Relaxed structures: MoN

In MoN, every Mo atom was replaced by V, Hf or W. Each began in the structure of MoN, and the atoms and the lattice relaxed within its symmetry.

VN (P63/mmc), relaxed in PBEsol (VASP):
{"group": "P6_3/mmc", "cell": {"a": 2.72, "c": 5.263}, "sites": [["N", "2d", "1/3", "2/3", 0.75], ["V", "2a", 0, 0, 0]]}

VN (P63/mmc), held on the lattice of MoN, relaxed in PBEsol (VASP):
{"group": "P6_3/mmc", "cell": {"a": 2.831, "c": 5.646}, "sites": [["N", "2d", "1/3", "2/3", 0.75], ["V", "2a", 0, 0, 0]]}
